Monoclinic Hf2ZrTiN2 from first principles

This crystal was modelled from Hf2N (P-3m1) by replacing 50% of the Hf by Zr in an ordered pattern, then making a 1 + 1 superlattice of Zr and Ti (100) planes ({0001} on the underlying hexagonal axes).

Method
r2SCAN: meta-GGA DFT (our DFT code), gave the structure
HSE06: hybrid DFT (our DFT code), relaxed for itself
PBEsol: plane-wave DFT (VASP), relaxed for itself
SevenNet-l3i5: machine-learned potential, relaxed for itself

Computing times, on virtual CPUs of a shared Intel Xeon server
Method | k-points | One run
r2SCAN (our DFT code) | 13×8×7 | 5.8 min on 1 CPU
r2SCAN (VASP) | 13×8×7 | not given
PBEsol (VASP) | 13×8×7 | not given
r2SCAN+SOC (our DFT code) | 13×8×7 | 5.1 min on 2 CPUs
HSE06 (our DFT code) | 12×8×7 | 2.1 min on 8 CPUs
SevenNet-l3i5 | n/a | under 1 s on 1 CPU
PBEsol+DMFT (w2dynamics) | 12×8×6 | not given
One run is the wall time to compute the 6-atom cell from scratch, at fixed geometry with those k-points, plus any analysis of its bands, orbitals and charges, which differs between methods. DMFT's k-points and times are for primitive cells, which can have fewer atoms, and one run covers its bands and all the iterations of its loop.

HSE06 tends to make a metal's bands too wide and its moments too large, so a GGA is often nearer to measurement. The density of states is a broadened average over interpolated bands, and can be 20% or more from the value at the Fermi level itself.

Structure
Monoclinic, Pm (No. 6), with a = 5.104 Å, b = 3.190 Å, c = 5.525 Å, β = 90.0°
N 1a (0.014, 0, 0.991), 1b (0.003, 1/2, 0.509)
Ti 1b (0.231, 1/2, 0.836)
Hf 1a (0.248, 0, 0.330), 1a (0.751, 0, 0.669)
Zr 1b (0.753, 1/2, 0.165)

Properties
Method | Formation energy (eV/atom) | Volume per atom (Å³) | Bulk modulus (GPa) | Density of states within 0.4 eV of E_F (states/eV per atom)
r2SCAN | −1.341 | 15.00 | n/a | 0.67
HSE06 | −1.283 | 14.93 | n/a | 0.52
PBEsol | −1.358 | 14.65 | n/a | 0.75
SevenNet-l3i5 | −1.235 | 15.11 | 173 | n/a

It has no band gap in r2SCAN, and the states at the Fermi level are mainly Hf d and Ti d. It has none in HSE06 either. Dynamical mean-field theory (PBEsol+DMFT in w2dynamics; U = 4.6 eV and J = 0.57 eV on Ti d; a static U of 6 eV on N p) describes the paramagnet at 600 K. Such results depend on U and J, and some true Mott insulators stay metals. The paramagnet is a Fermi liquid. It has a mass enhancement of 1.0 and no large unscreened d moment.

Stability
At 0 K, SevenNet-l3i5 finds no imaginary vibration in a supercell of 48 atoms.